Computed properties of Ti2Sn3S6Se4 (C2/m)

The starting structure is that of SnS2 (P-3m1), with 2/5 of the S replaced by Se and 2/5 of the Sn replaced by Ti in one ordered arrangement.

Structure relaxed by rVV10 in our DFT code. Also run on that structure: the hybrid HSE06+D3(BJ) (our DFT code) and TM (VASP).

Computing times, on virtual CPUs of a shared AMD EPYC server
Method | k-points | One run
rVV10 (our DFT code) | 10×5×3 | 85 s on 2 CPUs
TM (VASP) | 10×5×3 | not given
r2SCAN+D3(BJ) (VASP) | 10×5×3 | not given
HSE03 (our DFT code) | 10×5×3 | 94 s on 12 CPUs
HSE06+D3(BJ) (our DFT code) | 10×5×3 | 99 s on 12 CPUs
One run is the wall time to compute the 15-atom cell from scratch, at fixed geometry with those k-points, plus any analysis of its bands, orbitals and charges, which differs between methods.

The formation energy's elemental references include the S8 molecule. HSE06+D3(BJ) tends to make a metal's bands too wide and its moments too large, so a GGA is often nearer to measurement. TM is Tao and Mo's meta-GGA, which comes from an expansion of the density matrix. The density of states is a broadened average over interpolated bands, and can be 20% or more from the value at the Fermi level itself. The geometry comes from the rVV10 functional, which tends to make lattice constants too large, by up to about 3%.

data_Ti2Sn3S6Se4
_symmetry_space_group_name_H-M 'C2/m'
_symmetry_Int_Tables_number 12
_cell_length_a 13.656
_cell_length_b 3.669
_cell_length_c 14.322
_cell_angle_alpha 90
_cell_angle_beta 93.94
_cell_angle_gamma 90
loop_
_atom_site_label
_atom_site_fract_x
_atom_site_fract_y
_atom_site_fract_z
S1 0.3598 0 0.0201
S2 0.7605 0 0.2101
S3 0.1655 0 0.4166
Ti1 0.3717 0 0.1831
Se1 0.0197 0 0.1882
Se2 0.4394 0 0.3663
Sn1 0 0 0
Sn2 0.2023 0 0.6021

Property | Method and value
Formation energy (eV/atom) | rVV10 gives −0.717
Volume per atom (Å³) | rVV10 gives 23.86
Bulk modulus (GPa) | rVV10 gives 34
Density of states within 0.4 eV of E_F (states/eV per atom) | rVV10 gives 0.27, HSE06+D3(BJ) gives 0.10, TM gives 0.22
Shear modulus (GPa) | rVV10 gives 17
Highest phonon at Γ (cm⁻¹) | rVV10 gives 355

It has no band gap in rVV10, and the states at the Fermi level are mainly Se p and S p. It has none in HSE03 or HSE06+D3(BJ) either.

At 0 K, rVV10 finds no imaginary vibration at the zone centre.